BaErFe4O7 (P1)

The starting structure is Materials Project mp-1104205.

Method
VASP relaxed the atoms and the lattice in PBE+U, with PBE PAW potentials (O, Fe_pv, Ba_sv_GW, Er_3), a 520 eV cutoff, Gaussian smearing of 0.05 eV, U = 5.3 eV on Fe d and 5×5×5 k-points along the computed cell's own vectors. r2SCAN was run once at that geometry, with no U, from the same starting spins. The spins are collinear and spin–orbit coupling is left out, so no moment has an orbital part. An atom's moment is the part within a sphere round it, so the atoms' moments needn't add up to the cell's. In a test, such moments on V to Ni lay typically 0.2 to 0.4 μB from measured ordered moments. In a test, a search of spin orders like the one below ended with antiparallel spins for three in four known antiferromagnets, and with parallel ones for seven in eight ferromagnets.

Computing times, on virtual CPUs of a shared Intel Xeon server
Method | k-points | Work | Runs | Total CPU time
PBE+U (VASP) | 5×5×5 | 1 cell of 13 atoms, relaxed | 26 | 22 h
r2SCAN (VASP) | 5×5×5 | 1 cell of 13 atoms, fixed geometry | 1 | 1.8 h
A total includes any relaxation, mostly from another method's geometry, and further runs for band edges, spin states, other properties or references, whose cells and meshes can differ.

The 4f electrons of Er are frozen in the core, as in Er³⁺, so no computed moment includes theirs. By Hund's rules the free ion has 9 μB, from spin and orbit together, and a crystal's field can lower that. The PBE+U formation energy is against the pure elements, each relaxed by the same method but with no U on Fe. It includes the fitted corrections of Wang et al. (2021) that the Materials Project uses: −0.687 eV for each O and −2.256 eV for each Fe. In a test on known compounds, such values lay typically 0.05 eV per atom from measured enthalpies, and over 0.18 in one case of ten. It doesn't show whether the crystal is stable against other compounds.

Structure
The crystal is triclinic (P1). Its 13-atom cell in extended XYZ format, in Å:
13
Lattice="-3.1707 3.1111 4.6551 3.1147 -3.126 4.6272 3.2366 3.1919 -4.6652" pbc="T T T"
O -1.31 1.87 4.889
O 4.469 1.351 0.027
O 1.959 1.286 4.443
O 1.353 1.845 -0.351
O 3.165 2.899 2.353
O 0.035 -0.024 2.282
O -0.022 3.188 2.352
Fe 3.057 1.657 -1.221
Fe 0.175 1.574 3.633
Fe 1.609 3.309 1.114
Fe 1.488 -0.131 5.759
Ba 3.127 0.133 2.286
Er 3.191 3.158 4.576

Spin moments in μB, without the 4f electrons of Er, in the same order of atoms:
PBE+U: 0.00 0.10 0.00 0.11 −0.07 0.17 0.10 4.18 3.68 −3.66 −3.65 0.00 0.02
r2SCAN: 0.02 0.08 0.02 0.10 −0.14 0.23 0.08 3.88 3.60 −3.49 −3.47 0.00 0.02

Results
Net spin moment of the 13-atom cell, without the 4f electrons of Er: PBE+U gives 1.00 μB, r2SCAN gives 0.96 μB
Formation energy: PBE+U gives −2.269 eV/atom
Volume: PBE+U gives 14.29 Å³ per atom

In PBE+U the state given has antiparallel spins that don't cancel, and a gap at the computed k-points. Its spins started with sizes of 5 μB on Fe. The crystal was first relaxed from a start with parallel spins, and two other patterns of signs were then tried at that geometry. The lower lay 44 meV per atom of Fe below the first state, so it was relaxed in its turn and was taken further. The first had parallel spins, with a net moment of 17.00 μB for this cell. An order that wasn't tried may lie lower. While the symmetry was kept, the lowest of these states had partly filled d levels and no gap. So it was relaxed again with no symmetry, which lets the d orbitals fill otherwise. That lowered it by 44 meV per atom, and gave the structure and values here. The orders weren't compared again. Any distortions of under 0.02 Å were then averaged out. The crystal started in the space group I-4 and ended in P1. That change may belong to this one state at 0 K, and need not be seen in a sample.